Relaxed structures: Pa3Sb4

One point defect at a time was put into Pa3Sb4: Sb vacancy; Pa interstitial. The perfect cell has 28 atoms. Its lattice was held, and the atoms relaxed.

Pa3Sb4 (I-43d), relaxed in PBEsol:
{"group": "I-43d", "cell": {"a": 9.024}, "sites": [["Pa", "12a", 0, 0.25, 0.375], ["Sb", "16c", 0.0798, 0.0798, 0.0798]]}

A neutral Sb vacancy in Pa3Sb4 (I-43d), 28-atom cell, relaxed in r2SCAN:
{"group": "R3", "cell": {"a": 12.932, "c": 15.839}, "sites": [["Pa", "9b", 0.1585, 0.442, 0.7206], ["Pa", "9b", 0.1585, 0.7104, 0.449], ["Pa", "9b", 0.1637, 0.4577, 0.2077], ["Pa", "9b", 0.1673, 0.7096, 0.9557], ["Sb", "3a", 0, 0, 0.1656], ["Sb", "3a", 0, 0, 0.4207], ["Sb", "3a", 0, 0, 0.6733], ["Sb", "9b", 0.0501, 0.6049, 0.2723], ["Sb", "9b", 0.053, 0.6013, 0.7749], ["Sb", "9b", 0.0549, 0.2545, 0.8692], ["Sb", "9b", 0.0566, 0.4494, 0.024]]}

A neutral Sb vacancy in Pa3Sb4 (I-43d), 28-atom cell, relaxed in PBEsol:
{"group": "R3", "cell": {"a": 12.762, "c": 15.63}, "sites": [["Pa", "9b", 0.1601, 0.4449, 0.2183], ["Pa", "9b", 0.1604, 0.7098, 0.9507], ["Pa", "9b", 0.164, 0.4575, 0.7082], ["Pa", "9b", 0.1673, 0.7092, 0.4559], ["Sb", "3a", 0, 0, 0.1719], ["Sb", "3a", 0, 0, 0.6658], ["Sb", "3a", 0, 0, 0.9204], ["Sb", "9b", 0.051, 0.6062, 0.7729], ["Sb", "9b", 0.0529, 0.6025, 0.275], ["Sb", "9b", 0.0551, 0.2592, 0.3678], ["Sb", "9b", 0.0568, 0.449, 0.525]]}

A neutral Pa interstitial in Pa3Sb4 (I-43d), 28-atom cell, relaxed in r2SCAN:
{"group": "P-4", "cell": {"a": 9.145, "c": 9.145}, "sites": [["Pa", "1a", 0, 0, 0], ["Pa", "1c", 0.5, 0.5, 0], ["Pa", "1d", 0.5, 0.5, 0.5], ["Pa", "2g", 0, 0.5, 0.7435], ["Pa", "4h", 0.1127, 0.7532, 0.3816], ["Pa", "4h", 0.2572, 0.3795, 0.111], ["Sb", "4h", 0.0766, 0.6717, 0.0485], ["Sb", "4h", 0.0771, 0.8276, 0.7088], ["Sb", "4h", 0.1722, 0.4199, 0.4433], ["Sb", "4h", 0.3106, 0.4077, 0.7648]]}

A neutral Pa interstitial in Pa3Sb4 (I-43d), 28-atom cell, relaxed in PBEsol:
{"group": "P-4", "cell": {"a": 9.024, "c": 9.024}, "sites": [["Pa", "1a", 0, 0, 0], ["Pa", "1c", 0.5, 0.5, 0], ["Pa", "1d", 0.5, 0.5, 0.5], ["Pa", "2g", 0, 0.5, 0.7445], ["Pa", "4h", 0.1127, 0.755, 0.383], ["Pa", "4h", 0.2563, 0.3758, 0.1152], ["Sb", "4h", 0.0773, 0.6694, 0.049], ["Sb", "4h", 0.0778, 0.8278, 0.7111], ["Sb", "4h", 0.1714, 0.4202, 0.4449], ["Sb", "4h", 0.3108, 0.4048, 0.7664]]}
